Relaxed structures: GaSb

In strained GaSb, one Sb atom in 16 was replaced by Se or Te. All runs used one cell of 32 atoms, in which the atoms and the lattice normal to the strained plane relaxed.

GaSb (I-4m2), under +3% of biaxial strain in the (001) plane, relaxed in PBEsol (VASP):
{"group": "I-4m2", "cell": {"a": 4.452, "c": 5.942}, "sites": [["Ga", "2a", 0, 0, 0], ["Sb", "2d", 0, 0.5, 0.75]]}

Se substituting for Sb in GaSb (I-4m2), under +3% of biaxial strain in the (001) plane, 1 in 16, relaxed in PBEsol (VASP):
{"group": "I-42m", "cell": {"a": 12.591, "c": 11.851}, "sites": [["Ga", "8i", 0.1236, 0.1236, 0.8771], ["Ga", "8i", 0.1254, 0.1254, 0.3755], ["Ga", "16j", 0.1244, 0.3739, 0.6257], ["Sb", "2b", 0, 0, 0.5], ["Sb", "4c", 0, 0.5, 0], ["Sb", "8i", 0.2495, 0.2495, 0.0014], ["Sb", "16j", 0.0016, 0.2488, 0.2486], ["Se", "2a", 0, 0, 0]]}

Te substituting for Sb in GaSb (I-4m2), under +3% of biaxial strain in the (001) plane, 1 in 16, relaxed in PBEsol (VASP):
{"group": "I-42m", "cell": {"a": 12.591, "c": 11.912}, "sites": [["Ga", "8i", 0.1246, 0.1246, 0.3755], ["Ga", "8i", 0.1295, 0.1295, 0.8709], ["Ga", "16j", 0.1243, 0.3749, 0.6249], ["Sb", "2b", 0, 0, 0.5], ["Sb", "4c", 0, 0.5, 0], ["Sb", "8i", 0.2489, 0.2489, 0.5017], ["Sb", "16j", 0.0015, 0.2504, 0.2503], ["Te", "2a", 0, 0, 0]]}
